Relaxed structures: TaNb3C3

One point defect at a time was put into strained TaNb3C3: C vacancy (site 1 of 3); Ta vacancy. The perfect cell has 28 atoms. Its lattice was held, and the atoms relaxed.

TaNb3C3 (R3m), under +1.5% of biaxial strain in the (0001) plane (on the ordered crystal's own axes), relaxed in PBE:
{"group": "R3m", "cell": {"a": 3.187, "c": 30.457}, "sites": [["C", "3a", 0, 0, 0.0844], ["C", "3a", 0, 0, 0.5031], ["C", "3a", 0, 0, 0.9954], ["Nb", "3a", 0, 0, 0.2089], ["Nb", "3a", 0, 0, 0.3738], ["Nb", "3a", 0, 0, 0.7943], ["Ta", "3a", 0, 0, 0.6251]]}

A neutral C vacancy (site 1 of 3) in TaNb3C3 (R3m), under +1.5% of biaxial strain in the (0001) plane (on the ordered crystal's own axes), 28-atom cell, relaxed in PBE:
{"group": "R3m", "cell": {"a": 6.373, "c": 30.457}, "sites": [["C", "3a", 0, 0, 0.0042], ["C", "3a", 0, 0, 0.9145], ["C", "9b", 0.0002, 0.5001, 0.0047], ["C", "9b", 0.1669, 0.3337, 0.2485], ["C", "9b", 0.1673, 0.3347, 0.8303], ["Nb", "3a", 0, 0, 0.2052], ["Nb", "3a", 0, 0, 0.6248], ["Nb", "3a", 0, 0, 0.7918], ["Nb", "9b", 0.1677, 0.3354, 0.124], ["Nb", "9b", 0.1679, 0.3358, 0.9588], ["Nb", "9b", 0.1719, 0.3437, 0.5408], ["Ta", "3a", 0, 0, 0.3754], ["Ta", "9b", 0.1671, 0.3342, 0.7086]]}

A neutral Ta vacancy in TaNb3C3 (R3m), under +1.5% of biaxial strain in the (0001) plane (on the ordered crystal's own axes), 28-atom cell, relaxed in PBE:
{"group": "R3m", "cell": {"a": 6.373, "c": 30.457}, "sites": [["C", "3a", 0, 0, 0.005], ["C", "3a", 0, 0, 0.4935], ["C", "3a", 0, 0, 0.9158], ["C", "9b", 0.0009, 0.5004, 0.916], ["C", "9b", 0.1671, 0.3341, 0.3383], ["C", "9b", 0.1673, 0.3346, 0.8306], ["Nb", "3a", 0, 0, 0.2081], ["Nb", "3a", 0, 0, 0.6224], ["Nb", "3a", 0, 0, 0.7912], ["Nb", "9b", 0.0076, 0.5038, 0.7918], ["Nb", "9b", 0.1674, 0.3348, 0.5395], ["Nb", "9b", 0.1697, 0.3394, 0.9605], ["Ta", "9b", 0.0103, 0.5051, 0.373]]}
